Relaxed structures from a DFT study of interstitial Mg in Te (P3121)

They can include metastable forms and reference structures, such as a clean host or a free molecule. Learned potentials proposed many of the starting structures, and made any amorphous part.

A periodic cell (MgTe54, charge +2), relaxed in r2SCAN+rVV10:
55
Lattice="-13.4167 0 0 -6.7084 -11.6192 0 -6.7084 3.8731 11.8911" pbc="T T T"
Te -9.577 -8.804 0.021
Te -7.311 -4.954 0.004
Te -11.79 -4.925 0.022
Te -5.057 -1.077 0.011
Mg -16.297 -10.024 0.78
Te -7.833 -7.721 2.024
Te -10.003 -3.869 2.013
Te -5.512 -3.886 1.999
Te -14.459 -3.81 1.985
Te -7.642 -0.105 2.05
Te -12.301 -0.008 1.996
Te -3.274 0.012 1.989
Te -12.188 -7.656 2.053
Te -16.776 -7.49 2.063
Te -14.025 -6.649 3.947
Te -16.239 -2.796 3.932
Te -14.024 1.067 3.949
Te -9.578 -6.722 3.989
Te -18.58 -6.639 4.05
Te -7.269 -2.92 3.985
Te -11.768 -2.839 3.966
Te -9.435 0.907 4.016
Te -5.041 1.033 3.953
Te -14.03 -8.795 5.939
Te -14.056 -1.076 5.935
Te -22.955 -8.874 5.956
Te -18.487 -8.816 5.956
Te -20.714 -4.983 6.005
Te -11.827 -4.953 5.963
Te -16.269 -4.907 5.963
Te -9.551 -1.178 5.987
Te -18.486 -1.081 5.963
Te -21.057 -7.821 7.881
Te -16.673 -7.729 7.921
Te -12.27 -7.735 7.92
Te -10.019 -3.886 7.937
Te -14.49 -3.838 7.938
Te -16.686 0.001 7.939
Te -12.225 -0.018 7.898
Te -7.721 0.005 7.93
Te -18.897 -3.83 7.951
Te -22.927 -6.868 9.769
Te -20.694 -2.709 9.831
Te -11.766 -2.701 9.815
Te -18.433 -6.73 9.868
Te -14.009 -6.667 9.879
Te -16.252 -2.813 9.897
Te -18.466 1.04 9.885
Te -13.956 1.002 9.874
Te -9.499 1.099 9.859
Te -20.548 -4.81 11.842
Te -11.917 -4.749 11.853
Te -9.531 -0.967 11.864
Te -16.291 2.63 11.851
Te -7.348 2.82 11.872

A periodic cell (MgTe54), relaxed in r2SCAN+rVV10:
55
Lattice="-13.4167 0 0 -6.7084 -11.6192 0 -6.7084 3.8731 11.8911" pbc="T T T"
Te -16.297 -5.015 0.019
Te -11.753 -4.939 0.029
Mg -16.463 -9.828 0.882
Te -12.386 0.015 1.924
Te -7.641 -7.726 2.023
Te -5.507 -3.859 1.98
Te -14.443 -3.776 1.978
Te -9.932 -3.815 2.009
Te -3.313 0.022 1.966
Te -11.947 -7.602 2.145
Te -7.677 0.024 2.058
Te -16.444 -7.39 2.298
Te -16.252 -2.831 3.915
Te -14.084 1.059 3.904
Te -18.559 -6.683 3.969
Te -9.431 -6.706 3.977
Te -13.737 -6.564 4.023
Te -11.713 -2.854 3.962
Te -7.266 -2.909 3.967
Te -9.487 0.957 4.041
Te -5.052 1.037 3.954
Te -18.567 -8.796 5.934
Te -11.776 -5.007 5.937
Te -16.291 -4.931 5.921
Te -5.105 -1.087 5.949
Te -14.081 -1.035 5.901
Te -22.974 -8.835 5.98
Te -14.011 -8.778 5.955
Te -20.752 -5.02 5.952
Te -9.567 -1.191 5.996
Te -21.009 -7.746 7.923
Te -14.457 -3.843 7.936
Te -16.653 0.043 7.935
Te -12.22 0.024 7.902
Te -7.72 0.014 7.937
Te -16.652 -7.723 7.95
Te -12.251 -7.739 7.954
Te -9.928 -3.873 7.975
Te -18.867 -3.82 7.952
Te -22.969 -6.751 9.774
Te -14.273 -6.829 9.8
Te -18.503 -6.678 9.855
Te -11.751 -2.86 9.88
Te -20.648 -2.779 9.875
Te -16.207 -2.839 9.898
Te -9.595 0.938 9.866
Te -18.461 1.023 9.881
Te -13.981 1.011 9.857
Te -12.135 -5.033 11.673
Te -7.533 2.686 11.785
Te -16.318 2.78 11.834
Te -16.322 -4.936 11.889
Te -20.592 -4.803 11.89
Te -14.032 -1.099 11.887
Te -11.856 2.828 11.866

A periodic cell (MgTe54, charge +1, atomic moments summing to 0.6 μB), relaxed in r2SCAN+rVV10:
55
Lattice="-13.4167 0 0 -6.7084 -11.6192 0 -6.7084 3.8731 11.8911" pbc="T T T"
Te -9.584 -8.797 0.014
Te -13.868 -8.671 0.004
Te -7.32 -4.956 -0.001
Te -2.864 -4.955 0.004
Te -11.757 -4.926 0.024
Mg -16.44 -9.906 0.87
Te -7.718 -7.722 2.018
Te -5.516 -3.869 1.984
Te -14.455 -3.8 1.98
Te -9.952 -3.837 2.008
Te -12.375 -0.008 1.951
Te -3.297 0.017 1.979
Te -12.048 -7.627 2.096
Te -7.659 -0.016 2.054
Te -16.55 -7.429 2.217
Te -16.248 -2.816 3.922
Te -14.067 1.062 3.923
Te -18.55 -6.673 4.005
Te -9.488 -6.71 3.97
Te -13.844 -6.595 3.994
Te -11.738 -2.856 3.96
Te -7.263 -2.901 3.972
Te -9.465 0.945 4.029
Te -5.043 1.041 3.957
Te -18.533 -8.803 5.942
Te -14.013 -8.789 5.947
Te -11.801 -4.993 5.934
Te -16.28 -4.923 5.944
Te -14.075 -1.058 5.916
Te -22.954 -8.835 5.973
Te -20.733 -4.987 5.979
Te -9.559 -1.184 5.99
Te -18.498 -1.077 5.957
Te -21.027 -7.765 7.907
Te -16.66 -7.726 7.946
Te -12.265 -7.741 7.94
Te -9.963 -3.884 7.949
Te -14.473 -3.846 7.932
Te -16.663 0.027 7.936
Te -12.238 0.004 7.894
Te -7.726 0.004 7.933
Te -18.888 -3.825 7.952
Te -22.932 -6.77 9.778
Te -14.184 -6.788 9.819
Te -18.463 -6.698 9.87
Te -20.672 -2.751 9.864
Te -16.227 -2.823 9.892
Te -11.754 -2.816 9.852
Te -18.45 1.033 9.885
Te -13.972 1.013 9.861
Te -9.547 0.995 9.872
Te -12.091 -4.945 11.695
Te -16.287 2.745 11.844
Te -7.462 2.716 11.825
Te -11.815 2.813 11.886

A periodic cell (MgTe54, charge +2), relaxed in r2SCAN+rVV10:
55
Lattice="-13.4167 0 0 -6.7084 -11.6192 0 -6.7084 3.8731 11.8911" pbc="T T T"
Te -14.003 -8.791 0.043
Te -9.596 -8.803 0.025
Te -7.398 -4.958 0.005
Te -5.094 -1.024 -0.001
Te -16.11 -4.891 0.104
Te -11.772 -4.921 0.066
Te -9.517 -1.056 0.107
Te -13.954 -0.998 0.093
Te -18.492 -8.954 0.182
Te -5.551 -3.878 1.933
Te -16.67 -7.71 2.037
Te -12.195 -7.699 2.011
Te -7.811 -7.726 2.015
Te -9.96 -3.857 2.045
Te -14.341 -3.817 2.045
Te -3.325 0.043 1.986
Te -7.671 0.082 2.019
Te -12.248 0.077 2.096
Te -18.49 -6.622 3.94
Te -16.242 -2.822 3.931
Te -7.233 -2.849 3.912
Te -5.064 1.115 3.946
Te -9.457 1.228 3.916
Te -9.544 -6.677 3.973
Te -13.973 -6.643 3.958
Te -11.694 -2.811 4.022
Te -14.126 1.098 3.973
Te -18.521 -8.683 5.936
Te -14.271 -1.128 5.856
Te -9.266 -0.909 5.883
Te -22.99 -8.789 5.989
Te -13.965 -8.721 5.985
Te -11.85 -4.973 5.951
Te -16.302 -4.937 5.96
Te -7.335 -4.919 5.973
Te -5.083 -1.02 5.97
Te -12.647 0.236 7.817
Te -16.722 -7.682 7.947
Te -18.939 -3.856 7.935
Te -14.544 -3.846 7.932
Te -7.443 0.078 7.946
Te -21.195 -7.707 7.977
Te -12.2 -7.684 7.991
Te -10.045 -3.993 7.969
Te -16.729 0.033 7.97
Mg -10.348 -1.145 8.487
Te -13.981 -6.671 9.947
Te -18.486 -6.644 9.892
Te -20.657 -2.824 9.925
Te -16.289 -2.819 9.902
Te -18.45 1.083 9.949
Te -9.364 1.071 9.934
Te -22.916 -6.738 9.976
Te -11.877 -3.038 10.008
Te -14.197 1.113 10.005

A periodic cell (MgTe54, charge +2), relaxed in r2SCAN+rVV10:
55
Lattice="-13.4167 0 0 -6.7084 -11.6192 0 -6.7084 3.8731 11.8911" pbc="T T T"
Te -9.57 -8.785 0.022
Te -13.967 -8.7 0.011
Te -7.342 -4.909 0.009
Te -5.079 -1.008 0.01
Te -12.569 0.195 1.87
Te -16.724 -7.671 1.974
Te -12.198 -7.67 2.018
Te -7.767 -7.716 2.006
Te -10.051 -4.011 1.988
Te -14.551 -3.844 1.963
Te -5.533 -3.844 1.971
Te -3.295 0.046 2.001
Te -7.46 0.115 1.971
Mg -10.222 -1.191 2.591
Te -18.486 -6.645 3.93
Te -16.286 -2.803 3.934
Te -13.98 -6.655 3.974
Te -9.496 -6.743 4.005
Te -11.889 -3.031 4.027
Te -7.25 -2.799 3.958
Te -14.147 1.099 4.024
Te -9.378 1.136 3.964
Te -5.02 1.101 3.979
Te -18.509 -8.761 5.936
Te -16.301 -4.922 5.948
Te -14.088 -1.086 5.939
Te -22.926 -8.805 6.023
Te -13.95 -8.727 6.016
Te -20.725 -4.901 5.966
Te -18.477 -1.025 5.993
Te -9.414 -0.965 6.028
Te -11.783 -5.06 6.093
Te -16.732 -7.691 7.92
Te -21.094 -7.648 7.94
Te -18.909 -3.816 7.928
Te -14.516 -3.85 7.939
Te -12.255 0 7.875
Te -12.237 -7.66 8.018
Te -9.969 -3.815 7.957
Te -16.66 0.023 7.968
Te -7.638 0.083 7.978
Te -22.876 -6.501 9.834
Te -13.945 1.038 9.846
Te -18.474 -6.625 9.876
Te -14.102 -6.647 9.905
Te -20.682 -2.753 9.875
Te -16.251 -2.801 9.894
Te -11.79 -2.749 9.87
Te -18.4 1.071 9.938
Te -9.531 1.076 9.867
Te -7.517 2.754 11.8
Te -15.993 2.985 11.801
Te -11.81 -4.824 11.858
Te -18.569 -1.095 11.861
Te -9.604 -1.049 11.881

A periodic cell (MgTe54, charge +1, atomic moments summing to 0.6 μB), relaxed in r2SCAN+rVV10:
55
Lattice="-13.4167 0 0 -6.7084 -11.6192 0 -6.7084 3.8731 11.8911" pbc="T T T"
Te -13.998 -8.838 0.015
Te -16.276 -4.976 0.029
Te -11.749 -5.041 0.018
Te -9.537 -1.075 0.041
Te -5.096 -1.075 0.007
Te -16.647 -7.588 1.945
Te -9.89 -3.964 1.92
Te -12.349 0.161 1.869
Te -12.22 -7.753 2.008
Te -7.753 -7.706 1.956
Te -14.48 -3.861 1.968
Te -5.512 -3.822 1.968
Te -7.73 0.003 1.959
Te -3.329 0.018 1.982
Te -20.774 -10.326 3.85
Te -18.433 -6.58 3.88
Te -11.734 -3.229 3.907
Te -16.201 -2.787 3.926
Te -7.271 -2.816 3.935
Te -9.382 1.215 3.871
Te -13.966 -6.731 3.977
Te -9.507 -6.71 3.95
Te -5.058 1.058 3.955
Mg -11.512 -0.497 4.586
Te -18.449 -8.68 5.934
Te -16.241 -4.918 5.938
Te -14.042 -8.909 6.025
Te -22.94 -8.816 5.956
Te -20.685 -4.963 5.954
Te -18.501 -1.067 5.968
Te -13.979 -0.913 5.961
Te -11.805 -5.281 6.096
Te -9.371 -1.372 6.246
Te -21.151 -7.714 7.941
Te -16.671 -7.694 7.938
Te -18.908 -3.863 7.93
Te -14.469 -3.859 7.915
Te -12.259 -7.804 8
Te -9.969 -4.061 7.984
Te -16.752 0.025 7.963
Te -12.246 0.116 8.01
Te -7.704 0.06 8.021
Te -11.733 -2.821 9.846
Te -22.933 -6.663 9.877
Te -18.453 -6.662 9.874
Te -14.045 -6.692 9.921
Te -20.665 -2.84 9.891
Te -16.22 -2.806 9.861
Te -18.481 1.028 9.93
Te -9.527 1.087 9.929
Te -14.046 1.17 9.901
Te -16.267 -4.957 11.875
Te -11.761 -4.841 11.861
Te -14 -1.041 11.87
Te -7.423 2.735 11.875

A periodic cell (MgTe54, charge +1, atomic moments summing to 0.6 μB), relaxed in r2SCAN+rVV10:
55
Lattice="-13.4167 0 0 -6.7084 -11.6192 0 -6.7084 3.8731 11.8911" pbc="T T T"
Te -14.064 -8.821 0.01
Te -9.643 -8.834 0.012
Te -7.388 -5.033 0.01
Te -11.781 -4.947 0.016
Te -9.56 -1.107 0.022
Te -14.355 -3.679 1.941
Te -3.274 0.147 1.936
Te -16.813 -7.945 1.958
Te -12.26 -7.723 1.957
Te -7.834 -7.74 1.959
Te -9.989 -3.853 1.997
Te -5.589 -3.828 1.96
Te -12.242 0.045 1.981
Te -7.755 -0.024 1.992
Mg -16.515 -5.276 3.091
Te -9.553 -6.679 3.93
Te -16.203 -2.563 3.902
Te -5.051 1.106 3.905
Te -18.606 -6.95 4.016
Te -13.945 -6.704 3.996
Te -11.728 -2.794 3.964
Te -7.297 -2.848 3.975
Te -9.502 0.956 3.983
Te -13.992 1.054 3.959
Te -9.576 -8.81 5.948
Te -18.462 -1.034 5.927
Te -14.041 -8.862 5.99
Te -20.725 -4.971 5.963
Te -11.749 -4.903 5.987
Te -14.062 -1.145 5.995
Te -9.515 -1.121 5.992
Te -18.577 -9.107 6.072
Te -16.296 -5.053 6.174
Te -21.211 -7.763 7.943
Te -16.756 -7.833 7.948
Te -12.222 -7.721 7.922
Te -18.948 -3.863 7.948
Te -14.461 -3.816 7.936
Te -16.698 0.029 7.931
Te -7.72 0.051 7.937
Te -9.954 -3.862 7.963
Te -12.274 -0.04 7.978
Te -13.997 -6.617 9.835
Te -9.528 1.202 9.814
Te -22.953 -6.703 9.885
Te -18.512 -6.708 9.883
Te -20.703 -2.803 9.89
Te -16.254 -2.775 9.899
Te -11.731 -2.786 9.891
Te -14.038 1.022 9.934
Te -18.457 1.068 9.878
Te -11.896 -4.99 11.815
Te -22.865 -0.929 11.858
Te -11.79 2.825 11.877
Te -7.309 2.904 11.859

A periodic cell (MgTe54), relaxed in r2SCAN+rVV10:
55
Lattice="-13.4167 0 0 -6.7084 -11.6192 0 -6.7084 3.8731 11.8911" pbc="T T T"
Te -18.53 -8.992 0.03
Te -14.019 -8.886 0.009
Te -9.54 -8.85 0.002
Te -16.277 -5.135 0.043
Te -11.771 -4.988 0.011
Te -5.046 -1.114 0
Te -14.03 -1.219 0.058
Te -16.66 -7.596 1.907
Te -5.529 -3.775 1.922
Te -7.759 -0.033 1.945
Te -3.244 0.044 1.949
Te -12.253 -7.731 1.97
Te -7.774 -7.707 1.956
Te -9.989 -3.906 1.978
Te -14.388 -3.845 1.978
Te -12.177 -0.003 2.01
Te -16.244 -10.377 3.7
Te -18.433 -6.388 3.727
Te -9.532 -6.689 3.933
Te -13.994 -6.61 3.879
Te -16.161 -2.711 3.869
Te -7.322 -2.746 3.918
Te -13.949 1.101 3.913
Te -5.021 1.063 3.901
Te -11.716 -2.873 3.968
Te -18.541 -8.511 5.841
Te -14.15 -9.014 5.857
Te -22.943 -8.841 5.943
Te -20.664 -4.915 5.913
Te -16.193 -4.826 5.891
Te -9.769 -1.635 5.896
Te -18.445 -1.054 5.927
Te -14.025 -1.054 5.898
Te -11.926 -5.301 6.017
Mg -9.965 1.135 6.657
Te -12.349 -7.907 7.927
Te -21.195 -7.749 7.935
Te -16.719 -7.597 7.932
Te -14.422 -3.851 7.91
Te -18.9 -3.842 7.913
Te -7.756 -0.201 7.935
Te -16.671 0.029 7.922
Te -10.071 -4.186 7.968
Te -12.288 -0.114 7.973
Te -22.995 -6.714 9.841
Te -13.988 -6.777 9.912
Te -18.476 -6.645 9.905
Te -11.72 -3.006 9.932
Te -20.678 -2.868 9.874
Te -16.184 -2.776 9.852
Te -9.403 0.927 9.924
Te -18.437 1.081 9.86
Te -14.019 1.118 9.892
Te -14.046 -1.101 11.845
Te -16.267 2.691 11.867

A periodic cell (MgTe54), relaxed in r2SCAN+rVV10:
55
Lattice="-13.4167 0 0 -6.7084 -11.6192 0 -6.7084 3.8731 11.8911" pbc="T T T"
Te -5.112 -8.836 0.007
Te -7.453 -4.984 0.044
Te -2.849 -4.928 0.004
Te -9.624 -1.101 0.007
Te -11.813 -4.954 0.062
Te -16.685 -7.709 1.948
Te -3.334 -0.06 1.95
Te -12.194 -7.693 1.995
Te -7.778 -7.728 1.99
Te -14.506 -3.871 2.007
Te -5.522 -3.907 1.98
Te -9.972 -3.831 2.032
Te -12.234 -0.013 2.012
Te -7.662 -0.005 1.955
Te -18.509 -6.711 3.865
Te -13.981 -6.684 3.939
Te -9.558 -6.713 3.932
Te -16.498 -2.943 3.86
Te -7.347 -2.864 3.91
Te -11.883 -2.823 3.939
Te -14.132 0.888 3.901
Te -5.035 0.992 3.941
Te -9.327 1.084 3.935
Mg -11.909 0.103 5.619
Te -16.377 -4.981 5.889
Te -7.386 -4.94 5.923
Te -14.302 -1.328 5.893
Te -13.952 -8.768 5.987
Te -9.587 -8.832 5.958
Te -18.493 -8.649 6.034
Te -11.817 -4.901 5.965
Te -5.124 -1.084 5.956
Te -9.356 -0.987 5.99
Te -18.945 -3.865 7.91
Te -14.505 -3.841 7.904
Te -10.022 -3.804 7.946
Te -21.228 -7.72 7.964
Te -16.584 -7.652 8.012
Te -12.152 -7.681 7.955
Te -16.57 -0.014 7.969
Te -7.42 0.131 8.107
Te -11.973 0.15 8.474
Te -22.967 -6.708 9.923
Te -18.466 -6.674 9.881
Te -13.975 -6.71 9.887
Te -16.295 -2.858 9.873
Te -20.696 -2.845 9.892
Te -11.82 -2.821 9.913
Te -18.374 1.036 9.915
Te -14.165 1.015 9.95
Te -9.246 1.158 9.973
Te -11.874 2.787 11.821
Te -20.74 -4.942 11.876
Te -16.304 -4.941 11.885
Te -20.727 2.704 11.861

A periodic cell (MgTe117, charge +2), relaxed in r2SCAN+rVV10:
118
Lattice="11.1806 11.6192 5.9455 -11.1806 11.6192 -5.9455 -6.7084 11.6192 11.8911" pbc="T T T"
Te -10.034 11.628 -3.937
Te -5.087 16.551 -1.957
Te -5.045 8.676 -1.938
Te -7.25 12.562 -1.89
Te -9.685 16.605 -1.836
Te -5.049 6.644 0.045
Te -0.595 6.733 -0.006
Te -2.825 10.569 0.006
Te -9.541 14.46 0.041
Te -5.052 14.47 0.017
Te -0.598 14.455 0.009
Te -11.785 18.337 0.007
Te -7.29 18.356 0.005
Te -2.824 18.36 0.008
Te -0.599 22.242 -0.017
Te -7.3 10.489 0.069
Te -1.135 3.913 2.028
Te 3.31 4.152 2.05
Te -3.273 7.751 2.002
Te 1.18 7.764 1.983
Te -5.513 11.603 2.004
Te -1.038 11.614 1.978
Te 3.433 11.624 1.981
Te -12.236 15.5 1.994
Te -7.737 15.5 1.996
Te -3.273 15.508 1.99
Te 1.195 15.491 1.984
Te -9.933 19.334 1.97
Te 3.43 19.348 1.995
Te -14.459 19.368 1.989
Te -5.485 19.365 1.979
Te -1.041 19.379 1.988
Te -3.292 23.247 1.977
Te -11.713 20.334 3.949
Te -2.906 4.944 3.998
Te -5.069 8.797 3.975
Te -0.6 8.8 3.955
Te 3.886 8.792 3.954
Te -7.316 12.662 3.956
Te -2.819 12.659 3.959
Te 1.64 12.669 3.953
Te 6.116 12.666 3.965
Te -9.533 16.515 3.974
Te -5.066 16.531 3.966
Te -0.593 16.542 3.959
Te 3.879 16.507 3.973
Te -7.289 20.384 3.954
Te -2.836 20.414 3.958
Te 1.647 20.395 3.982
Te -5.079 24.281 3.956
Te -0.624 24.334 3.977
Te -7.34 10.585 5.923
Te -2.791 10.582 5.923
Te 1.644 10.588 5.934
Te 6.118 10.589 5.939
Te -9.549 14.444 5.95
Te -5.081 14.45 5.931
Te -0.584 14.479 5.936
Te -7.309 18.322 5.936
Te -2.838 18.334 5.923
Te 1.642 18.325 5.943
Te -14.037 22.031 5.902
Te -9.52 22.2 5.945
Te -5.069 22.222 5.939
Te -0.594 22.243 5.932
Te 3.864 14.447 5.955
Te 8.325 14.469 5.954
Te -11.754 18.294 5.953
Te -7.297 26.094 5.96
Te -2.849 26.089 5.958
Mg -14.053 24.89 6.717
Te -0.901 11.554 7.843
Te -5.56 11.601 7.895
Te 3.466 11.601 7.913
Te -7.766 15.498 7.917
Te -3.288 15.481 7.892
Te 1.189 15.533 7.91
Te 5.638 15.486 7.942
Te -9.967 19.334 7.934
Te -5.518 19.384 7.911
Te -1.048 19.383 7.903
Te 3.424 19.374 7.932
Te -7.736 23.241 7.925
Te -3.287 23.262 7.921
Te 1.185 23.255 7.926
Te -5.52 27.121 7.937
Te -12.157 23.149 7.989
Te -9.939 27.196 7.991
Te -2.809 12.473 9.787
Te -5.056 16.675 9.79
Te -0.607 16.67 9.835
Te 1.685 12.623 9.88
Te -7.296 12.69 9.899
Te -9.542 16.524 9.908
Te 3.867 16.54 9.927
Te -7.303 20.416 9.91
Te 1.626 20.436 9.899
Te -2.825 20.485 9.879
Te -9.534 24.254 9.911
Te -5.073 24.287 9.908
Te -0.599 24.305 9.906
Te -7.315 28.149 9.923
Te -2.837 28.147 9.922
Te -5.068 32.014 9.922
Te -0.403 14.6 11.814
Te -2.809 18.436 11.848
Te -5.205 14.695 11.854
Te 1.645 18.382 11.883
Te 6.105 18.354 11.904
Te -5.055 22.217 11.885
Te -0.594 22.233 11.884
Te -2.825 26.074 11.895
Te -5.071 29.941 11.907
Te -1.027 19.405 13.863
Te 3.427 19.384 13.873
Te 1.188 23.251 13.873
Te -1.04 27.106 13.878
Te 1.649 20.427 15.862

A periodic cell (MgTe117), relaxed in r2SCAN+rVV10:
118
Lattice="11.1806 11.6192 5.9455 -11.1806 11.6192 -5.9455 -6.7084 11.6192 11.8911" pbc="T T T"
Te -10.103 11.621 -4.016
Te -7.48 15.871 -3.558
Te -5.019 8.74 -1.942
Te -7.253 12.71 -1.876
Te -9.643 16.516 -1.924
Te -4.709 16.653 -1.828
Te -0.763 22.044 -0.068
Te -5.043 6.696 0.036
Te -0.597 6.701 0
Te -7.308 10.559 0.031
Te -2.819 10.575 0.017
Te -9.549 14.44 0.036
Te -0.539 14.46 0.044
Te -2.761 18.235 0.044
Te -11.835 18.331 0.008
Te -7.309 18.317 -0.003
Te -4.94 14.519 0.073
Te -1.017 3.837 1.953
Te -3.249 7.749 2.009
Te 1.185 7.733 1.994
Te -5.524 11.635 1.99
Te -1.021 11.628 1.994
Te 3.452 11.595 1.969
Te -12.231 15.501 1.994
Te -7.766 15.493 2.01
Te 1.245 15.512 2.017
Te -9.995 19.338 1.971
Te -5.508 19.338 1.981
Te -14.446 19.38 2.004
Te 3.47 19.406 2.028
Te -3.312 23.213 1.983
Te -3.185 15.527 2.068
Te -0.985 19.408 2.058
Te -7.342 12.648 3.947
Te -0.629 24.292 3.944
Te -2.814 4.887 3.952
Te -5.049 8.792 3.98
Te -0.6 8.78 3.971
Te 3.885 8.75 3.956
Te 1.665 12.644 3.961
Te 6.098 12.591 3.956
Te -2.801 12.66 3.982
Te -9.553 16.5 3.997
Te -5.06 16.529 3.996
Te 3.904 16.529 3.976
Te -0.54 16.573 3.992
Te -11.739 20.375 3.965
Te -7.296 20.383 3.954
Te -2.836 20.396 3.972
Te 1.703 20.463 3.989
Te -5.073 24.277 3.968
Te 1.635 10.588 5.946
Te 6.077 10.55 5.946
Te -5.092 14.438 5.942
Te 8.299 14.422 5.946
Te 3.882 14.457 5.943
Te -2.841 18.32 5.941
Te -14.064 22.194 5.927
Te -9.522 22.223 5.948
Te -5.075 22.214 5.95
Te -0.621 22.21 5.923
Te -2.828 26.077 5.946
Te -2.809 10.61 5.971
Te -9.546 14.431 5.968
Te -0.56 14.488 5.958
Te -11.753 18.325 5.962
Te -7.288 18.343 5.952
Te 1.668 18.384 5.959
Te -7.255 26.111 5.959
Mg -14.254 25.159 6.849
Te -5.656 11.546 7.887
Te -0.984 11.63 7.917
Te 3.429 11.621 7.931
Te -7.745 15.473 7.941
Te -3.303 15.457 7.923
Te 1.2 15.545 7.937
Te 5.681 15.501 7.923
Te -9.953 19.356 7.942
Te -5.487 19.385 7.933
Te -1.083 19.36 7.942
Te -7.726 23.242 7.929
Te -3.277 23.235 7.927
Te 1.153 23.222 7.928
Te -5.43 27.113 7.933
Te 3.434 19.403 7.955
Te -12.212 23.279 7.984
Te -9.721 27.222 8.072
Te -7.589 12.411 9.8
Te -2.908 12.621 9.829
Te 1.658 12.665 9.911
Te -9.538 16.484 9.919
Te -5.066 16.512 9.901
Te 3.902 16.548 9.918
Te -0.597 16.621 9.91
Te -2.895 20.328 9.928
Te -7.293 20.389 9.915
Te 1.585 20.421 9.91
Te -9.49 24.269 9.935
Te -5.051 24.251 9.916
Te -0.631 24.255 9.907
Te -2.822 28.149 9.928
Te -7.18 28.157 9.949
Te -5.063 32.018 9.936
Te -5.443 14.341 11.635
Te 3.785 22.15 11.825
Te -0.685 22.165 11.845
Te -0.411 14.633 11.937
Te -2.858 18.273 11.927
Te 1.646 18.363 11.892
Te 6.119 18.357 11.907
Te -5.078 22.185 11.895
Te -2.823 26.072 11.903
Te -5.04 29.964 11.936
Te -1.008 19.397 13.874
Te 3.454 19.367 13.876
Te 1.184 23.142 13.871
Te -1.029 27.099 13.883
Te 1.628 20.309 15.875

A periodic cell (MgTe117, charge +1, atomic moments summing to 0.6 μB), relaxed in r2SCAN+rVV10:
118
Lattice="11.1806 11.6192 5.9455 -11.1806 11.6192 -5.9455 -6.7084 11.6192 11.8911" pbc="T T T"
Te -10.086 11.621 -3.98
Te -5.028 8.723 -1.936
Te -7.245 12.641 -1.881
Te -9.615 16.547 -1.885
Te -4.882 16.615 -1.879
Te -5.035 6.682 0.046
Te -0.589 6.715 0.004
Te -7.299 10.529 0.05
Te -2.814 10.579 0.021
Te -9.529 14.44 0.043
Te -0.561 14.466 0.034
Te -11.805 18.336 0.012
Te -7.3 18.336 0.007
Te -2.805 18.291 0.024
Te -0.69 22.132 -0.044
Te -4.978 14.505 0.056
Te -1.058 3.878 1.998
Te 1.188 7.749 1.994
Te -3.25 7.758 2.013
Te -5.514 11.619 1.999
Te -1.023 11.627 1.996
Te 3.448 11.609 1.983
Te -12.223 15.502 1.997
Te -7.744 15.497 2.007
Te -3.219 15.524 2.046
Te 1.226 15.511 2.009
Te -9.965 19.336 1.977
Te -5.498 19.349 1.988
Te -14.443 19.38 2.002
Te -1.017 19.388 2.021
Te 3.457 19.386 2.016
Te -3.301 23.233 1.983
Te 3.562 4.203 2.237
Te -2.84 4.917 3.979
Te -5.049 8.796 3.986
Te -0.59 8.788 3.972
Te 3.886 8.77 3.957
Te 6.113 12.636 3.969
Te -7.327 12.653 3.951
Te -2.802 12.664 3.978
Te 1.66 12.658 3.965
Te -9.537 16.51 3.985
Te -5.064 16.53 3.991
Te 3.903 16.523 3.981
Te -0.558 16.557 3.988
Te -11.719 20.366 3.961
Te -7.29 20.385 3.961
Te -2.836 20.404 3.968
Te 1.677 20.424 3.992
Te -5.069 24.277 3.973
Te -0.626 24.314 3.966
Te 6.094 10.573 5.95
Te -5.087 14.438 5.938
Te -2.835 18.327 5.935
Te -14.034 22.141 5.916
Te -0.61 22.222 5.929
Te -2.791 10.6 5.952
Te 1.649 10.591 5.952
Te -9.552 14.435 5.952
Te -0.563 14.483 5.96
Te 3.89 14.462 5.96
Te 8.319 14.45 5.957
Te -11.745 18.319 5.959
Te -7.294 18.335 5.952
Te 1.664 18.356 5.959
Te -9.51 22.217 5.958
Te -5.073 22.216 5.955
Te -7.27 26.102 5.969
Te -2.828 26.081 5.957
Mg -14.212 24.999 6.82
Te -5.613 11.568 7.887
Te -0.943 11.604 7.888
Te 3.457 11.618 7.933
Te -7.764 15.481 7.925
Te -3.289 15.459 7.905
Te 1.203 15.536 7.938
Te 5.677 15.501 7.947
Te -9.955 19.348 7.946
Te -5.497 19.388 7.926
Te -1.064 19.366 7.928
Te 3.442 19.392 7.947
Te -7.723 23.244 7.941
Te -3.275 23.249 7.928
Te 1.167 23.234 7.928
Te -5.465 27.122 7.94
Te -12.167 23.232 7.99
Te -9.832 27.203 8.03
Te -7.464 12.534 9.837
Te -2.847 12.578 9.807
Te -5.065 16.565 9.847
Te 1.677 12.648 9.907
Te -9.534 16.505 9.92
Te 3.896 16.547 9.932
Te -0.604 16.625 9.886
Te -7.29 20.399 9.919
Te -2.858 20.398 9.909
Te 1.611 20.421 9.907
Te -9.505 24.267 9.934
Te -5.053 24.266 9.918
Te -0.615 24.275 9.908
Te -7.251 28.152 9.934
Te -2.818 28.151 9.928
Te -5.055 32.021 9.932
Te -5.371 14.481 11.695
Te 3.81 22.171 11.84
Te -0.435 14.605 11.899
Te -2.84 18.339 11.887
Te 1.649 18.367 11.892
Te 6.122 18.359 11.913
Te -5.064 22.2 11.899
Te -0.637 22.195 11.866
Te -2.82 26.079 11.906
Te -5.043 29.962 11.926
Te -1.023 19.397 13.869
Te 3.444 19.377 13.877
Te 1.187 23.2 13.875
Te -1.024 27.107 13.885
Te 1.642 20.37 15.873
